Cs2NiH4 (I4/mmm)

The starting structure is a calculated one, made by putting other elements into a structure from the Materials Project or the Crystallography Open Database and relaxing it with the learned potential PET-OMat.

Structure relaxed by HSE06 in the program VASP. Also run on that structure: MS0 (VASP). Relaxed separately: r2SCAN (VASP) and the machine-learned potential MACE-MPA-0.

Computing times, on virtual CPUs of a shared Intel Xeon server
Method | k-points | One run
HSE06 (VASP) | 3×3×3 | 6.8 min on 1 CPU
r2SCAN (VASP) | 6×6×6 | 6.3 min on 1 CPU
MS0 (VASP) | 6×6×6 | 6.8 min on 1 CPU
HSEsol (VASP) | 3×3×3 | 1.8 min on 2 CPUs
MACE-MPA-0 | n/a | under 1 s on 1 CPU
One run is the wall time to compute the 7-atom cell from scratch, at fixed geometry with those k-points, plus any analysis of its bands, orbitals and charges, which differs between methods. Semilocal runs correct the energies, forces and stresses of HSE06 (VASP) for a coarse k-mesh, and a single run's time leaves them out.

The properties listed below are for a state with no moment on Ni. MS0 is the first meta-GGA “made simple”. MS0 typically makes a semiconductor's gap 0.6 eV too narrow. The HSE06 k-mesh is coarse, which can put its gap about 0.05 eV off.

The crystal is tetragonal (I4/mmm). Its primitive cell in POSCAR format:
Cs2NiH4
1.0
-3.139 3.139 4.1683
3.139 -3.139 4.1683
3.139 3.139 -4.1683
H Ni Cs
4 1 2
Direct
0.1733 0.1733 0.3466
0.8267 0.8267 0.6534
0.1733 0.8267 0
0.8267 0.1733 0
0 0 0
0.75 0.25 0.5
0.25 0.75 0.5

Cs has 8 H at 3.12 Å; Ni has 4 H at 1.54 Å.

At 0 K, PBEsol in the program VASP finds no imaginary vibration at the zone centre.

Band gap (eV): HSE06 gives 2.78, r2SCAN gives 1.37, MS0 gives 1.42
Formation energy (eV/atom): HSE06 gives −0.272, r2SCAN gives −0.248, MACE-MPA-0 gives −0.237
Volume per atom (Å³): HSE06 gives 23.47, r2SCAN gives 23.10, MACE-MPA-0 gives 23.99
Bulk modulus (GPa): MACE-MPA-0 gives 18
Harmonic-mean electron mass (m_e): r2SCAN gives 0.557, MS0 gives 0.583
Harmonic-mean hole mass (m_e): MS0 gives 8.86
Shear modulus (GPa): MACE-MPA-0 gives 6
Debye temperature from elasticity (K): MACE-MPA-0 gives 152

In HSE06 the gap is indirect; the conduction edge is mainly Cs d, Ni p and Cs s. Local-orbital LDA in the program SIESTA disagrees on the volume per atom, giving 20.20 Å³.